Relaxed structures: Rb2Li4SbBi

One point defect at a time was put into Rb2Li4SbBi: Rb vacancy (site 2 of 2); Li-on-Sb antisite; Rb interstitial. The perfect cell has 32 atoms. Its lattice was held, and the atoms relaxed.

Rb2Li4SbBi (Pmm2), relaxed in PBEsol (VASP):
{"group": "Pmm2", "cell": {"a": 4.807, "b": 7.303, "c": 6.729}, "sites": [["Bi", "1b", 0, 0.5, 0.2316], ["Li", "2g", 0, 0.1899, 0.4912], ["Li", "2h", 0.5, 0.3039, 0.3049], ["Rb", "1a", 0, 0, 0.0008], ["Rb", "1d", 0.5, 0.5, 0.7863], ["Sb", "1c", 0.5, 0, 0.5557]]}

Rb2Li4SbBi (Pmm2), relaxed in r2SCAN (VASP):
{"group": "Pmm2", "cell": {"a": 4.835, "b": 7.419, "c": 6.788}, "sites": [["Bi", "1b", 0, 0.5, 0.2382], ["Li", "2g", 0, 0.1894, 0.4902], ["Li", "2h", 0.5, 0.3045, 0.3053], ["Rb", "1a", 0, 0, 0.0012], ["Rb", "1d", 0.5, 0.5, 0.7866], ["Sb", "1c", 0.5, 0, 0.5494]]}

A neutral Rb vacancy (site 2 of 2) in Rb2Li4SbBi (Pmm2), 32-atom cell, spin-polarized, relaxed in PBEsol (VASP):
{"group": "Fmm2", "cell": {"a": 14.606, "b": 19.226, "c": 13.457}, "sites": [["Bi", "8c", 0, 0.1256, 0.2368], ["Bi", "8c", 0, 0.1275, 0.7464], ["Li", "8d", 0.094, 0, 0.2876], ["Li", "8d", 0.0954, 0, 0.7683], ["Li", "16e", 0.1006, 0.2486, 0.2773], ["Li", "16e", 0.1518, 0.1233, 0.3731], ["Li", "16e", 0.1539, 0.1252, 0.8721], ["Rb", "4a", 0, 0, 0.0147], ["Rb", "8c", 0, 0.2466, 0.5179], ["Rb", "16e", 0.2474, 0.1196, 0.6253], ["Sb", "8b", 0.25, 0.25, 0.4045], ["Sb", "8d", 0.2452, 0, 0.8928]]}

A neutral Rb vacancy (site 2 of 2) in Rb2Li4SbBi (Pmm2), 32-atom cell, spin-polarized, relaxed in r2SCAN (VASP):
{"group": "Fmm2", "cell": {"a": 14.838, "b": 19.339, "c": 13.577}, "sites": [["Bi", "8c", 0, 0.1257, 0.24], ["Bi", "8c", 0, 0.1273, 0.7506], ["Li", "8d", 0.0943, 0, 0.2871], ["Li", "8d", 0.095, 0, 0.7694], ["Li", "16e", 0.0995, 0.2486, 0.2792], ["Li", "16e", 0.1524, 0.1231, 0.3715], ["Li", "16e", 0.1552, 0.125, 0.8701], ["Rb", "4a", 0, 0, 0.0153], ["Rb", "8c", 0, 0.2461, 0.5196], ["Rb", "16e", 0.247, 0.12, 0.6249], ["Sb", "8b", 0.25, 0.25, 0.4016], ["Sb", "8d", 0.2455, 0, 0.89]]}

A neutral Li-on-Sb antisite in Rb2Li4SbBi (Pmm2), 32-atom cell, spin-polarized, relaxed in PBEsol (VASP):
{"group": "Fmm2", "cell": {"a": 14.606, "b": 19.226, "c": 13.457}, "sites": [["Bi", "16e", 0.2468, 0.1244, 0.4918], ["Li", "4a", 0, 0, 0.6793], ["Li", "8d", 0.1486, 0, 0.0165], ["Li", "8d", 0.1487, 0, 0.5262], ["Li", "16e", 0.0966, 0.1227, 0.1199], ["Li", "16e", 0.0968, 0.1324, 0.6214], ["Li", "16e", 0.1535, 0.2479, 0.0266], ["Rb", "8b", 0.25, 0.25, 0.2678], ["Rb", "8c", 0, 0.1264, 0.3733], ["Rb", "8c", 0, 0.1353, 0.8822], ["Rb", "8d", 0.2405, 0, 0.2678], ["Sb", "4a", 0, 0, 0.1495], ["Sb", "8c", 0, 0.2464, 0.1487]]}

A neutral Li-on-Sb antisite in Rb2Li4SbBi (Pmm2), 32-atom cell, spin-polarized, relaxed in r2SCAN (VASP):
{"group": "Fmm2", "cell": {"a": 14.838, "b": 19.339, "c": 13.577}, "sites": [["Bi", "16e", 0.2471, 0.1245, 0.4958], ["Li", "4a", 0, 0, 0.6777], ["Li", "8d", 0.1489, 0, 0.5256], ["Li", "8d", 0.1494, 0, 0.0178], ["Li", "16e", 0.0951, 0.1324, 0.6191], ["Li", "16e", 0.0952, 0.123, 0.1185], ["Li", "16e", 0.1548, 0.2478, 0.0281], ["Rb", "8b", 0.25, 0.25, 0.2686], ["Rb", "8c", 0, 0.1263, 0.3731], ["Rb", "8c", 0, 0.1358, 0.8821], ["Rb", "8d", 0.2407, 0, 0.2683], ["Sb", "4a", 0, 0, 0.1467], ["Sb", "8c", 0, 0.2462, 0.1457]]}

A neutral Rb interstitial in Rb2Li4SbBi (Pmm2), 32-atom cell, relaxed in PBEsol (VASP):
33
Lattice="0 7.3031 6.7285 0 -7.3031 6.7285 9.6132 0 -6.7285" pbc="T T T"
Sb 7.21 -0.008 -3.659
Li 7.21 -2.493 -2.501
Li 7.21 2.214 -1.947
Bi 9.593 -3.556 -1.384
Rb 7.21 -0.847 -0.056
Rb 3.948 0.242 0.057
Rb 9.486 7.265 0.067
Rb 7.21 3.488 1.38
Rb 7.21 -3.913 1.658
Sb 2.414 0.05 3.25
Sb 7.21 0.062 3.317
Li 4.798 -5.902 3.513
Li 0.026 -1.365 3.514
Li 4.823 -1.366 3.469
Li 9.597 -1.366 3.469
Li 0.009 1.401 3.513
Li 4.834 1.477 3.541
Li 9.585 1.477 3.541
Li 4.781 5.939 3.514
Li 2.35 -4.937 4.701
Li 2.457 2.367 4.701
Li 7.21 -2.253 4.773
Li 2.43 -2.212 4.79
Li 2.377 5.091 4.79
Li 7.21 2.245 4.95
Bi 4.806 -3.649 5.237
Bi 0 3.655 5.237
Bi 4.827 3.748 5.344
Rb 4.933 -0.038 6.795
Rb 0.859 0.242 6.786
Rb 2.364 -3.552 8.28
Rb 2.442 3.751 8.28
Sb 2.393 0.05 9.978
